Computed properties of Ag2AlGaS4 (I-4)

Ag2AlGaS4 was built from AgAlTe2 (I-42d) by replacing 50% of the Al by Ga in an ordered pattern, then replacing Te by S.

PBE: plane-wave DFT (VASP), gave the structure
PBE0@PBE: hybrid DFT (GPAW), at the PBE geometry
PET-OMAD-S+D3(BJ): machine-learned potential, relaxed for itself
r2SCAN: meta-GGA DFT (our DFT code), relaxed for itself

Computing times, on virtual CPUs of a shared Intel Xeon (Granite Rapids) server
Method | k-points | One run
PBE (VASP) | 5×5×5 | not given
r2SCAN (our DFT code) | 5×5×5 | 23 s on 1 CPU
PBE0@PBE (GPAW) | 3×3×3 | not given
PET-OMAD-S+D3(BJ) | n/a | under 1 s on 1 CPU
One run is the wall time to compute the 8-atom cell from scratch, at fixed geometry with those k-points, plus any analysis of its bands, orbitals and charges, which differs between methods.

The formation energy's elemental references include the S8 molecule.

Property | PBE | PBE0@PBE | PET-OMAD-S+D3(BJ) | r2SCAN
Band gap (eV) | 1.40 | 3.27 | n/a | 2.04
Formation energy (eV/atom) | −0.635 | n/a | −0.684 | −0.793
Volume per atom (Å³) | 21.85 | n/a | 20.18 | 21.37
Bulk modulus (GPa) | 62 | n/a | 77 | 69
Harmonic-mean electron mass (m_e) | 0.183 | n/a | n/a | 0.216
Harmonic-mean hole mass (m_e) | 0.59 | n/a | n/a | 0.74
Shear modulus (GPa) | 21 | n/a | 15 | 20
Highest TO phonon at Γ (cm⁻¹) | 411 | n/a | 441 | 433

In PBE the gap is direct; the valence edge is mainly S p and Ag d; the conduction edge is mainly S s and Ag s.

At 0 K, PBE finds no imaginary vibration at the zone centre.

The crystal is tetragonal, I-4 (No. 82), with a = 5.757 Å, c = 10.549 Å. Its sites are Ga 2b (0, 0, 1/2); Al 2d (1/2, 0, 1/4); Ag 2a (0, 0, 0), 2c (0, 1/2, 1/4); S 8g (0.252, 0.210, 0.3735). Al has 4 S at 2.28 Å; Ga has 4 S at 2.31 Å; Ag has 4 S at 2.57 Å.